Relaxed structures: Ti2PdSi2

One point defect at a time was put into Ti2PdSi2: Si vacancy; Pd-on-Ti antisite; Si-on-Pd antisite. The perfect cell has 30 atoms. Its lattice was held, and the atoms relaxed.

A neutral Si vacancy in Ti2PdSi2 (P4/mbm), 30-atom cell, relaxed in r2SCAN:
{"group": "Amm2", "cell": {"a": 11.342, "b": 8.823, "c": 8.823}, "sites": [["Pd", "4d", 0, 0.2432, 0.2478], ["Pd", "8f", 0.3338, 0.249, 0.2506], ["Si", "2a", 0, 0, 0.1165], ["Si", "4c", 0.3311, 0, 0.8668], ["Si", "4c", 0.3328, 0, 0.1324], ["Si", "4d", 0, 0.135, 0.5014], ["Si", "8f", 0.3308, 0.132, 0.5021], ["Ti", "2b", 0.5, 0, 0.3337], ["Ti", "2b", 0.5, 0, 0.6693], ["Ti", "4c", 0.1574, 0, 0.673], ["Ti", "4c", 0.1641, 0, 0.3324], ["Ti", "4e", 0.5, 0.1684, 0.9995], ["Ti", "8f", 0.1658, 0.1658, 0.9989]]}

A neutral Si vacancy in Ti2PdSi2 (P4/mbm), 30-atom cell, relaxed in PBEsol:
{"group": "Amm2", "cell": {"a": 11.278, "b": 8.778, "c": 8.778}, "sites": [["Pd", "4d", 0, 0.2444, 0.2481], ["Pd", "8f", 0.3336, 0.2489, 0.2506], ["Si", "2a", 0, 0, 0.1177], ["Si", "4c", 0.3309, 0, 0.8657], ["Si", "4c", 0.3327, 0, 0.1329], ["Si", "4d", 0, 0.1355, 0.5009], ["Si", "8f", 0.3304, 0.1327, 0.5022], ["Ti", "2b", 0.5, 0, 0.3344], ["Ti", "2b", 0.5, 0, 0.6686], ["Ti", "4c", 0.1566, 0, 0.6737], ["Ti", "4c", 0.164, 0, 0.3324], ["Ti", "4e", 0.5, 0.1678, 0.9994], ["Ti", "8f", 0.1653, 0.1651, 0.9985]]}

A neutral Pd-on-Ti antisite in Ti2PdSi2 (P4/mbm), 30-atom cell, relaxed in r2SCAN:
{"group": "Amm2", "cell": {"a": 11.342, "b": 8.823, "c": 8.823}, "sites": [["Pd", "2a", 0, 0, 0.6797], ["Pd", "4e", 0.5, 0.2483, 0.2508], ["Pd", "8f", 0.1737, 0.2486, 0.2492], ["Si", "2b", 0.5, 0, 0.1331], ["Si", "2b", 0.5, 0, 0.8699], ["Si", "4c", 0.1648, 0, 0.8639], ["Si", "4c", 0.1649, 0, 0.1295], ["Si", "4e", 0.5, 0.1331, 0.4996], ["Si", "8f", 0.1628, 0.1326, 0.5012], ["Ti", "2a", 0, 0, 0.3344], ["Ti", "4c", 0.331, 0, 0.3349], ["Ti", "4c", 0.3384, 0, 0.6671], ["Ti", "4d", 0, 0.1703, 0.9966], ["Ti", "8f", 0.3318, 0.1686, 0.9992]]}

A neutral Pd-on-Ti antisite in Ti2PdSi2 (P4/mbm), 30-atom cell, relaxed in PBEsol:
{"group": "Amm2", "cell": {"a": 11.278, "b": 8.778, "c": 8.778}, "sites": [["Pd", "2a", 0, 0, 0.6776], ["Pd", "4e", 0.5, 0.2485, 0.2507], ["Pd", "8f", 0.1732, 0.2484, 0.2496], ["Si", "2b", 0.5, 0, 0.1342], ["Si", "2b", 0.5, 0, 0.8696], ["Si", "4c", 0.1647, 0, 0.1297], ["Si", "4c", 0.1651, 0, 0.8629], ["Si", "4e", 0.5, 0.1338, 0.4994], ["Si", "8f", 0.1631, 0.1332, 0.5014], ["Ti", "2a", 0, 0, 0.3341], ["Ti", "4c", 0.3306, 0, 0.3353], ["Ti", "4c", 0.3384, 0, 0.6666], ["Ti", "4d", 0, 0.1696, 0.9967], ["Ti", "8f", 0.3318, 0.1681, 0.9994]]}

A neutral Si-on-Pd antisite in Ti2PdSi2 (P4/mbm), 30-atom cell, relaxed in r2SCAN:
{"group": "P4/m", "cell": {"a": 6.238, "c": 11.342}, "sites": [["Pd", "1c", 0.5, 0.5, 0], ["Pd", "2g", 0, 0, 0.3367], ["Pd", "2h", 0.5, 0.5, 0.3294], ["Si", "1a", 0, 0, 0], ["Si", "4j", 0.1362, 0.3759, 0], ["Si", "8l", 0.1326, 0.3691, 0.3313], ["Ti", "4k", 0.1696, 0.6667, 0.5], ["Ti", "8l", 0.1608, 0.6812, 0.1622]]}

A neutral Si-on-Pd antisite in Ti2PdSi2 (P4/mbm), 30-atom cell, relaxed in PBEsol:
{"group": "P4/m", "cell": {"a": 6.207, "c": 11.278}, "sites": [["Pd", "1c", 0.5, 0.5, 0], ["Pd", "2g", 0, 0, 0.3361], ["Pd", "2h", 0.5, 0.5, 0.3294], ["Si", "1a", 0, 0, 0], ["Si", "4j", 0.1368, 0.3755, 0], ["Si", "8l", 0.1331, 0.3684, 0.3315], ["Ti", "4k", 0.1691, 0.6666, 0.5], ["Ti", "8l", 0.1614, 0.6799, 0.1626]]}
